Computed properties of MgSc2Au (P4/mmm)

This crystal was modelled from MgSc2Ni (P4/mmm) by replacing Ni by Au.

Method
The geometry is from PBEsol (our DFT code, 420 eV cutoff) under symmetry constraints. Values from the hybrid HSE06 (our DFT code) follow a separate relaxation.

Computing times, on virtual CPUs of a shared AMD EPYC server
Method | k-points | One run
PBEsol (our DFT code) | 11×11×5 | 23 s on 1 CPU
r2SCAN (our DFT code) | 11×11×5 | 29 s on 1 CPU
SCAN+rVV10 (VASP) | 11×11×5 | not given
HSE06 (our DFT code) | 9×9×4 | 47 s on 2 CPUs
HSE03+SOC (our DFT code) | 9×9×4 | 92 s on 8 CPUs
One run is the wall time to compute the 4-atom cell from scratch, at fixed geometry with those k-points, plus any analysis of its bands, orbitals and charges, which differs between methods.

The plasma energy is the unscreened one, from the bands' slopes on the Fermi surface, which was sampled on a fine grid of its own, and not on the k-mesh. It is not the plasmon's energy, which is shifted by transitions between bands. Among metals that have been measured, Drude fits to optical data mostly come within 10% of such values for simple and noble metals. They are up to about 40% lower for transition metals and their compounds, and lower still for strongly correlated ones. The mean over directions is a root mean square. Spin-orbit coupling can matter with Au: in tests on metals with 5d elements, it lowered the plasma energy by 5% typically and 17% at most. The product ρλ of resistivity and mean free path follows from the Fermi surface alone, which was sampled on a fine grid of its own, and not on the k-mesh. It assumes one mean free path λ for all electrons, and gives neither ρ nor λ by itself. The smaller it is, the less resistivity a thin film's or wire's surfaces add. As a guide to real films it is rough: among metals that have been measured, fits to resistivity against thickness match it for some, and are larger for most, at times tenfold. The mean over directions is a harmonic one, and can be far from the value in any one direction: here the values in the basal plane and along c differ by a factor of up to 1.7. Spin-orbit coupling can matter with Au: in tests on W and Pt, it raised ρλ by 10 to 25%. HSE06 tends to make a metal's bands too wide and its moments too large, so a GGA is often nearer to measurement.

Properties
Method | Formation energy (eV/atom) | Volume per atom (Å³) | Drude plasma energy (mean over directions), in eV | Resistivity times mean free path, ρλ (mean over directions), in 10⁻¹⁶ Ω m²
PBEsol | −0.447 | 20.36 | 3.92 | 12.4
HSE06 | −0.470 | 21.15 | n/a | n/a

It has no band gap in PBEsol, and the states at the Fermi level are mainly Sc d. It has none in HSE06 or HSE03+SOC either. SCAN+rVV10 in the program VASP disagrees on the formation energy, giving −0.603 eV/atom.

Stability
At 0 K, PBEsol finds an imaginary vibration in a supercell of 400 atoms, which may only come from too few k-points, though PBEsol in the program VASP finds no imaginary vibration at the zone centre.

Structure
data_MgSc2Au
_symmetry_space_group_name_H-M 'P4/mmm'
_symmetry_Int_Tables_number 123
_cell_length_a 3.469
_cell_length_b 3.469
_cell_length_c 6.766
_cell_angle_alpha 90
_cell_angle_beta 90
_cell_angle_gamma 90
loop_
_atom_site_label
_atom_site_fract_x
_atom_site_fract_y
_atom_site_fract_z
Mg1 0.5 0.5 0
Sc1 0 0 0.2665
Au1 0.5 0.5 0.5